TaMoN2 (Cmc21)

TaMoN2 was modelled from TaNbN2 (Cmc21; itself made from TaN by substitution) by replacing Nb by Mo.

The geometry is from PBEsol (VASP, 520 eV cutoff) under symmetry constraints. Values from the machine-learned potential PET-OMAD-S and MS0 (VASP) follow a separate relaxation.

Computing times, on virtual CPUs of a shared Intel Xeon server
Method | k-points | One run
PBEsol (VASP) | 9×9×7 | not given
LAK (VASP) | 9×9×7 | not given
MS0 (VASP) | 9×9×7 | not given
HSE06 (VASP) | 5×5×4 | not given
HSEsol (VASP) | 5×5×4 | not given
PET-OMAD-S | n/a | under 1 s on 1 CPU
PBEsol+DMFT (w2dynamics) | 10×10×8 | 11 min on 8 CPUs
One run is the wall time to compute the 8-atom cell from scratch, at fixed geometry with those k-points, plus any analysis of its bands, orbitals and charges, which differs between methods. DMFT's k-points and times are for primitive cells, which can have fewer atoms, and one run covers its bands and all the iterations of its loop.

The thermal expansion is from quasi-harmonic theory to first order, for the perfect crystal. Against 85 measured crystals, PBEsol's mean coefficient was typically 8% off in insulators and 12% in metals, mostly too low, and one time in ten a quarter off or more. The phonons were computed in supercells, with k-meshes of their own and a smearing of 0.3 eV. The learned potential's expansion is only a rough guide: typically 10% off PBEsol's, and at times a third or more. A metal's electrons add a small part, which the learned potential leaves out. The heat capacity is that of harmonic phonons and any free electrons at the static lattice, with the work of expansion. Against 97 measured crystals, PBEsol's heat capacity was typically 1.5% off, and one time in ten 5% or more. MS0 is the first meta-GGA “made simple”.

The crystal is orthorhombic, Cmc21 (No. 36), with a = 5.681 Å, b = 5.776 Å, c = 5.020 Å. Its sites are N 8b (0.253, 0.124, 0.333); Mo 4a (0, 0.128, 0.999); Ta 4a (0, 0.628, 0.000).

Method | Formation energy (eV/atom) | Volume per atom (Å³) | Mean linear thermal expansion coefficient at 300 K (10⁻⁶/K) | Heat capacity at constant pressure at 300 K (J/(K·mol of atoms))
PBEsol | −0.955 | 10.30 | 5.13 | 19.6
PET-OMAD-S | −0.991 | 10.28 | 5.69 | 19.4
MS0 | −0.682 | 10.39 | n/a | n/a

It has no band gap in PBEsol, and the states at the Fermi level are mainly Mo d and Ta d. Dynamical mean-field theory (PBEsol+DMFT in w2dynamics; U = 3.7 eV and J = 0.53 eV on Mo d; a static U of 6 eV on N p) describes the paramagnet at 600 K. Such results depend on U and J, and some true Mott insulators stay metals. The paramagnet is a Fermi liquid. It has a mass enhancement of 1.1 and no large unscreened d moment.

At 0 K, PBEsol finds no imaginary vibration at the zone centre.